Relaxed structures: Fe2P2O7

Films of Fe2P2O7 with (010) faces were cut to different thicknesses. Each has the bulk's composition, and bare surfaces. The in-plane lattice was held at the bulk's, and all atoms relaxed.

Fe2P2O7 (P21/c), spin-polarized, relaxed in HSE06:
{"group": "P2_1/c", "cell": {"a": 4.544, "b": 9.9, "c": 5.578, "beta": 98.16}, "sites": [["Fe", "4e", 0.3806, 0.662, 0.1099], ["O", "2a", 0, 0, 0], ["O", "4e", 0.1135, 0.6968, 0.7682], ["O", "4e", 0.2845, 0.0312, 0.6532], ["O", "4e", 0.3746, 0.1839, 0.0151], ["P", "4e", 0.1421, 0.1076, 0.8427]]}

Fe2P2O7 (P21/c), spin-polarized, relaxed in r2SCAN+rVV10:
{"group": "P2_1/c", "cell": {"a": 4.479, "b": 9.909, "c": 5.423, "beta": 97.01}, "sites": [["Fe", "4e", 0.3826, 0.6567, 0.0988], ["O", "2a", 0, 0, 0], ["O", "4e", 0.1096, 0.7027, 0.7602], ["O", "4e", 0.29, 0.0384, 0.6407], ["O", "4e", 0.3848, 0.181, 0.0257], ["P", "4e", 0.1468, 0.111, 0.8453]]}

The (010) surface of Fe2P2O7 (P21/c), 4.9 Å film, spin-polarized, relaxed in HSE06:
11
Lattice="5.5742 -0.0505 0 -0.6012 4.5056 0 0 0 17.0287" pbc="T T F"
O 3.015 1.477 6.618
O 0.596 4.076 6.606
Fe 4.788 2.559 7.098
P 1.954 0.665 7.349
O 0.857 1.552 8.02
O 2.787 -0.025 8.514
O 4.116 2.903 9.009
P 3.019 3.79 9.68
Fe 0.185 1.896 9.931
O 4.377 0.379 10.422
O 1.958 2.978 10.41

The (010) surface of Fe2P2O7 (P21/c), 4.9 Å film, spin-polarized, relaxed in PBEsol:
11
Lattice="5.3182 -0.0006 0 -0.534 4.6003 0 0 0 17.0287" pbc="T T F"
O 2.941 1.52 6.598
O 0.567 4.194 6.587
Fe 4.595 2.677 7.122
P 1.871 0.697 7.321
O 0.799 1.627 8.008
O 2.659 0 8.514
O 3.985 2.973 9.021
P 2.914 3.903 9.708
Fe 0.19 1.923 9.906
O 4.218 0.406 10.442
O 1.843 3.079 10.431

The (010) surface of Fe2P2O7 (P21/c), 4.9 Å film, spin-polarized, relaxed in r2SCAN:
11
Lattice="5.484 -0.0162 0 -0.5641 4.4711 0 0 0 17.0287" pbc="T T F"
O 2.988 1.499 6.61
O 0.601 4.063 6.589
Fe 4.716 2.592 7.083
P 1.924 0.685 7.34
O 0.835 1.575 8.02
O 2.742 -0.008 8.514
O 4.085 2.879 9.008
P 2.996 3.77 9.689
Fe 0.204 1.863 9.946
O 4.319 0.392 10.44
O 1.932 2.955 10.419

The (010) surface of Fe2P2O7 (P21/c), 4.9 Å film, spin-polarized, relaxed in r2SCAN+rVV10:
11
Lattice="5.4245 -0.0023 0 -0.5467 4.4447 0 0 0 17.0287" pbc="T T F"
O 2.967 1.502 6.603
O 0.601 4.046 6.577
Fe 4.663 2.598 7.072
P 1.902 0.689 7.335
O 0.821 1.579 8.02
O 2.712 -0.001 8.514
O 4.057 2.863 9.008
P 2.975 3.753 9.694
Fe 0.215 1.844 9.957
O 1.911 2.94 10.425
O 4.277 0.396 10.452

The (010) surface of Fe2P2O7 (P21/c), 9.8 Å film, spin-polarized, relaxed in HSE06:
22
Lattice="5.5742 -0.0505 0 -0.6012 4.5056 0 0 0 21.9195" pbc="T T F"
O 0.559 4.06 6.564
O 3.072 1.286 6.806
Fe 4.794 2.482 7.061
P 1.868 0.593 7.407
O 0.8 1.565 8.008
O 4.079 3.379 8.647
O 1.741 4.384 8.766
P 3.028 3.897 9.573
Fe 0.531 1.695 10.046
O 4.18 0.586 10.343
O 2.399 2.828 10.463
O 5.187 2.803 11.457
O 1.393 0.611 11.576
Fe 3.318 1.67 11.874
P 0.241 3.922 12.346
O 4.528 4.358 13.154
O 1.292 3.404 13.273
O 3.587 1.54 13.911
P 4.655 0.568 14.513
Fe 2.007 2.508 14.859
O 0.285 1.311 15.113
O 3.346 4.035 15.356

The (010) surface of Fe2P2O7 (P21/c), 9.8 Å film, spin-polarized, relaxed in PBEsol:
22
Lattice="5.3182 -0.0006 0 -0.534 4.6003 0 0 0 21.9195" pbc="T T F"
O 0.525 4.212 6.518
O 2.971 1.399 6.78
Fe 4.595 2.665 7.047
P 1.783 0.648 7.377
O 0.727 1.61 8.039
O 1.752 4.443 8.675
O 4.108 3.408 8.795
P 2.956 3.972 9.604
Fe 0.422 1.753 10.053
O 3.967 0.595 10.407
O 2.241 2.892 10.435
O 1.308 0.595 11.513
O 4.9 2.892 11.485
Fe 3.081 1.753 11.866
P 0.297 3.972 12.316
O 1.449 3.408 13.124
O 4.411 4.443 13.244
O 3.386 1.61 13.881
P 4.442 0.648 14.542
Fe 1.936 2.666 14.872
O 0.312 1.4 15.139
O 3.184 4.211 15.401

The (010) surface of Fe2P2O7 (P21/c), 9.8 Å film, spin-polarized, relaxed in r2SCAN:
22
Lattice="5.484 -0.0162 0 -0.5641 4.4711 0 0 0 21.9195" pbc="T T F"
O 0.568 4.057 6.518
O 3.047 1.33 6.773
Fe 4.722 2.546 7.017
P 1.849 0.615 7.376
O 0.782 1.577 7.996
O 4.126 3.321 8.725
O 1.774 4.337 8.704
P 3.017 3.862 9.587
Fe 0.467 1.698 10.012
O 4.093 0.595 10.374
O 2.335 2.799 10.444
O 1.351 0.603 11.546
O 5.077 2.791 11.476
Fe 3.209 1.69 11.908
P 0.275 3.87 12.333
O 1.384 3.329 13.195
O 4.516 4.329 13.215
O 3.524 1.569 13.924
P 4.591 0.607 14.543
Fe 1.98 2.554 14.902
O 0.305 1.338 15.147
O 3.31 4.049 15.402

The (010) surface of Fe2P2O7 (P21/c), 9.8 Å film, spin-polarized, relaxed in r2SCAN+rVV10:
22
Lattice="5.4245 -0.0023 0 -0.5467 4.4447 0 0 0 21.9195" pbc="T T F"
O 0.569 4.053 6.484
O 3.022 1.362 6.743
Fe 4.671 2.58 6.995
P 1.836 0.629 7.352
O 0.773 1.575 7.989
O 1.807 4.295 8.645
O 4.15 3.265 8.781
P 3.003 3.829 9.59
Fe 0.415 1.704 9.993
O 4.028 0.59 10.389
O 2.28 2.773 10.419
O 1.316 0.591 11.53
O 4.993 2.772 11.5
Fe 3.128 1.703 11.926
P 0.29 3.83 12.33
O 1.438 3.267 13.139
O 4.519 4.294 13.274
O 3.485 1.574 13.93
P 4.549 0.628 14.568
Fe 1.958 2.581 14.924
O 0.31 1.363 15.177
O 3.281 4.052 15.436

The (010) surface of Fe2P2O7 (P21/c), 14.7 Å film, spin-polarized, relaxed in HSE06:
33
Lattice="5.5742 -0.0505 0 -0.6012 4.5056 0 0 0 26.8102" pbc="T T F"
O 0.547 4.124 6.506
O 3.042 1.376 6.741
Fe 4.791 2.548 7.007
P 1.857 0.657 7.352
O 0.779 1.602 7.98
O 4.114 3.39 8.645
O 1.773 4.428 8.678
P 3.019 3.918 9.522
Fe 0.458 1.704 10.029
O 4.162 0.589 10.329
O 2.349 2.833 10.36
O 1.427 0.538 11.473
O 5.132 2.806 11.534
Fe 3.209 1.722 11.82
P 0.365 3.876 12.328
O 1.495 3.216 13.094
O 0 0 13.405
O 3.478 1.24 13.716
P 4.608 0.579 14.482
Fe 1.764 2.733 14.991
O -0.159 1.649 15.276
O 3.546 3.917 15.337
O 2.624 1.622 16.45
O 0.811 3.866 16.481
Fe 4.515 2.751 16.782
P 1.954 0.537 17.288
O 3.2 0.028 18.132
O 0.86 1.065 18.165
O 4.194 2.853 18.83
P 3.116 3.798 19.458
Fe 0.182 1.907 19.803
O 1.931 3.08 20.069
O 4.426 0.331 20.304

The (010) surface of Fe2P2O7 (P21/c), 14.7 Å film, spin-polarized, relaxed in PBEsol:
33
Lattice="5.3182 -0.0006 0 -0.534 4.6003 0 0 0 26.8102" pbc="T T F"
O 0.566 4.185 6.471
O 3.005 1.427 6.709
Fe 4.69 2.623 7.053
P 1.859 0.616 7.318
O 0.812 1.512 8.063
O 1.981 4.309 8.473
O 4.263 3.234 8.904
P 3.035 3.878 9.558
Fe 0.356 1.757 10.103
O 3.986 0.515 10.372
O 2.228 2.843 10.357
O 1.349 0.447 11.39
O 4.861 2.835 11.652
Fe 3.007 1.687 11.77
P 0.398 3.909 12.335
O 1.577 3.295 13.087
O 0 0 13.405
O 3.207 1.305 13.723
P 4.386 0.69 14.475
Fe 1.778 2.912 15.04
O -0.077 1.764 15.158
O 3.435 4.153 15.42
O 0.798 4.084 16.439
O 2.556 1.757 16.453
Fe 4.428 2.842 16.707
P 1.749 0.721 17.252
O 0.521 1.366 17.906
O 2.803 0.29 18.337
O 3.973 3.087 18.747
P 2.925 3.984 19.492
Fe 0.094 1.976 19.758
O 1.779 3.172 20.101
O 4.218 0.415 20.339

The (010) surface of Fe2P2O7 (P21/c), 14.7 Å film, spin-polarized, relaxed in r2SCAN:
33
Lattice="5.484 -0.0162 0 -0.5641 4.4711 0 0 0 26.8102" pbc="T T F"
O 0.583 4.093 6.453
O 3.046 1.403 6.698
Fe 4.757 2.585 6.976
P 1.878 0.646 7.313
O 0.807 1.57 7.977
O 1.884 4.312 8.566
O 4.218 3.258 8.763
P 3.051 3.841 9.535
Fe 0.403 1.723 9.989
O 4.093 0.574 10.34
O 2.311 2.781 10.347
O 1.381 0.519 11.422
O 5.031 2.776 11.566
Fe 3.131 1.704 11.847
P 0.376 3.835 12.308
O 1.537 3.189 13.056
O 0 0 13.405
O 3.383 1.266 13.754
P 4.544 0.62 14.502
Fe 1.789 2.751 14.963
O -0.111 1.679 15.245
O 3.539 3.936 15.388
O 2.609 1.673 16.463
O 0.827 3.881 16.47
Fe 4.517 2.732 16.821
P 1.869 0.614 17.275
O 0.702 1.197 18.047
O 3.036 0.143 18.244
O 4.113 2.885 18.834
P 3.042 3.809 19.498
Fe 0.163 1.87 19.834
O 1.874 3.051 20.112
O 4.337 0.362 20.357

The (010) surface of Fe2P2O7 (P21/c), 14.7 Å film, spin-polarized, relaxed in r2SCAN+rVV10:
33
Lattice="5.4245 -0.0023 0 -0.5467 4.4447 0 0 0 26.8102" pbc="T T F"
O 0.594 4.066 6.425
O 3.035 1.41 6.673
Fe 4.715 2.589 6.962
P 1.877 0.638 7.29
O 0.811 1.55 7.968
O 1.925 4.254 8.513
O 4.237 3.199 8.804
P 3.045 3.799 9.537
Fe 0.374 1.726 9.968
O 4.043 0.563 10.344
O 2.277 2.749 10.332
O 1.35 0.508 11.397
O 4.96 2.752 11.583
Fe 3.079 1.693 11.862
P 0.376 3.805 12.297
O 1.553 3.169 13.031
O 0 0 13.405
O 3.325 1.274 13.78
P 4.502 0.637 14.513
Fe 1.799 2.75 14.948
O -0.082 1.69 15.227
O 3.528 3.934 15.413
O 2.6 1.693 16.478
O 0.835 3.879 16.466
Fe 4.504 2.717 16.842
P 1.833 0.644 17.273
O 0.641 1.243 18.007
O 2.953 0.189 18.297
O 4.067 2.892 18.842
P 3.001 3.804 19.52
Fe 0.163 1.853 19.848
O 1.843 3.032 20.137
O 4.283 0.377 20.385
